Relaxed structures: SnGe3Te4

A uniaxial stress strained SnGe3Te4 along [100]. Positive strain is tensile. Indices refer to the conventional cell of the ordered crystal (C2/m). On the cubic axes of the simpler crystal in which Ge and Sn aren't told apart, [100] is of the type <332>. The atoms and the rest of the lattice relaxed, so that the only stress is the imposed one.

SnGe3Te4 (C2/m), unstable to distortion according to a learned potential, relaxed in LDA (CP2K):
{"group": "C2/m", "cell": {"a": 14.018, "b": 4.227, "c": 7.335, "beta": 100.19}, "sites": [["Ge", "2d", 0, 0.5, 0.5], ["Ge", "4i", 0.2475, 0.5, 0.2517], ["Sn", "2a", 0, 0, 0], ["Te", "4i", 0.1262, 0, 0.3858], ["Te", "4i", 0.1322, 0.5, 0.8669]]}

SnGe3Te4 (C2/m), -1.2% uniaxial strain along [100], relaxed in r2SCAN (VASP):
{"group": "C2/m", "cell": {"a": 14.059, "b": 4.311, "c": 7.479, "beta": 100.23}, "sites": [["Ge", "2d", 0, 0.5, 0.5], ["Ge", "4i", 0.2499, 0.5, 0.2547], ["Sn", "2a", 0, 0, 0], ["Te", "4i", 0.1262, 0, 0.3862], ["Te", "4i", 0.1319, 0.5, 0.866]]}

SnGe3Te4 (C2/m), -1.2% uniaxial strain along [100], relaxed in PBEsol (VASP):
{"group": "C2/m", "cell": {"a": 13.909, "b": 4.261, "c": 7.387, "beta": 100.21}, "sites": [["Ge", "2d", 0, 0.5, 0.5], ["Ge", "4i", 0.2471, 0.5, 0.2521], ["Sn", "2a", 0, 0, 0], ["Te", "4i", 0.1263, 0, 0.3872], ["Te", "4i", 0.1328, 0.5, 0.8658]]}

SnGe3Te4 (C2/m), -1.2% uniaxial strain along [100], relaxed in LDA (CP2K):
{"group": "C2/m", "cell": {"a": 13.849, "b": 4.24, "c": 7.364, "beta": 100.29}, "sites": [["Ge", "2d", 0, 0.5, 0.5], ["Ge", "4i", 0.2475, 0.5, 0.2518], ["Sn", "2a", 0, 0, 0], ["Te", "4i", 0.1261, 0, 0.3858], ["Te", "4i", 0.1321, 0.5, 0.8667]]}

SnGe3Te4 (C2/m), -2.4% uniaxial strain along [100], relaxed in r2SCAN (VASP):
{"group": "C2/m", "cell": {"a": 13.888, "b": 4.328, "c": 7.503, "beta": 100.27}, "sites": [["Ge", "2d", 0, 0.5, 0.5], ["Ge", "4i", 0.25, 0.5, 0.255], ["Sn", "2a", 0, 0, 0], ["Te", "4i", 0.1262, 0, 0.3864], ["Te", "4i", 0.1318, 0.5, 0.8658]]}

SnGe3Te4 (C2/m), -2.4% uniaxial strain along [100], relaxed in PBEsol (VASP):
{"group": "C2/m", "cell": {"a": 13.74, "b": 4.275, "c": 7.422, "beta": 100.33}, "sites": [["Ge", "2d", 0, 0.5, 0.5], ["Ge", "4i", 0.2472, 0.5, 0.252], ["Sn", "2a", 0, 0, 0], ["Te", "4i", 0.1263, 0, 0.3873], ["Te", "4i", 0.1327, 0.5, 0.8655]]}

SnGe3Te4 (C2/m), -2.4% uniaxial strain along [100], relaxed in LDA (CP2K):
{"group": "C2/m", "cell": {"a": 13.681, "b": 4.259, "c": 7.383, "beta": 100.29}, "sites": [["Ge", "2d", 0, 0.5, 0.5], ["Ge", "4i", 0.2478, 0.5, 0.2522], ["Sn", "2a", 0, 0, 0], ["Te", "4i", 0.1261, 0, 0.386], ["Te", "4i", 0.1319, 0.5, 0.8665]]}

SnGe3Te4 (C2/m), -3.6% uniaxial strain along [100], relaxed in r2SCAN (VASP):
{"group": "C2/m", "cell": {"a": 13.717, "b": 4.345, "c": 7.535, "beta": 100.36}, "sites": [["Ge", "2d", 0, 0.5, 0.5], ["Ge", "4i", 0.2498, 0, 0.7444], ["Sn", "2a", 0, 0, 0], ["Te", "4i", 0.1262, 0, 0.3868], ["Te", "4i", 0.1316, 0.5, 0.865]]}

SnGe3Te4 (C2/m), -3.6% uniaxial strain along [100], relaxed in PBEsol (VASP):
{"group": "C2/m", "cell": {"a": 13.571, "b": 4.294, "c": 7.448, "beta": 100.4}, "sites": [["Ge", "2d", 0, 0.5, 0.5], ["Ge", "4i", 0.2473, 0.5, 0.2523], ["Sn", "2a", 0, 0, 0], ["Te", "4i", 0.1263, 0, 0.3875], ["Te", "4i", 0.1326, 0.5, 0.8652]]}

SnGe3Te4 (C2/m), -3.6% uniaxial strain along [100], relaxed in LDA (CP2K):
{"group": "C2/m", "cell": {"a": 13.513, "b": 4.281, "c": 7.398, "beta": 100.25}, "sites": [["Ge", "2d", 0, 0.5, 0.5], ["Ge", "4i", 0.2477, 0.5, 0.2523], ["Sn", "2a", 0, 0, 0], ["Te", "4i", 0.1261, 0, 0.3862], ["Te", "4i", 0.1318, 0.5, 0.8662]]}

SnGe3Te4 (C2/m), -3.6% uniaxial strain along [100], other dimensions held, relaxed in r2SCAN (VASP):
{"group": "C2/m", "cell": {"a": 13.717, "b": 4.293, "c": 7.453, "beta": 99.88}, "sites": [["Ge", "2d", 0, 0.5, 0.5], ["Ge", "4i", 0.249, 0.5, 0.2544], ["Sn", "2a", 0, 0, 0], ["Te", "4i", 0.1262, 0, 0.3864], ["Te", "4i", 0.1319, 0.5, 0.8659]]}

SnGe3Te4 (C2/m), -3.6% uniaxial strain along [100], other dimensions held, relaxed in PBEsol (VASP):
{"group": "C2/m", "cell": {"a": 13.571, "b": 4.241, "c": 7.359, "beta": 99.86}, "sites": [["Ge", "2d", 0, 0.5, 0.5], ["Ge", "4i", 0.2464, 0.5, 0.2516], ["Sn", "2a", 0, 0, 0], ["Te", "4i", 0.1263, 0, 0.3874], ["Te", "4i", 0.1327, 0.5, 0.8656]]}

SnGe3Te4 (C2/m), -3.6% uniaxial strain along [100], other dimensions held, relaxed in LDA (CP2K):
{"group": "C2/m", "cell": {"a": 13.513, "b": 4.227, "c": 7.327, "beta": 99.82}, "sites": [["Ge", "2d", 0, 0.5, 0.5], ["Ge", "4i", 0.2469, 0.5, 0.2515], ["Sn", "2a", 0, 0, 0], ["Te", "4i", 0.1261, 0, 0.3861], ["Te", "4i", 0.132, 0.5, 0.8667]]}
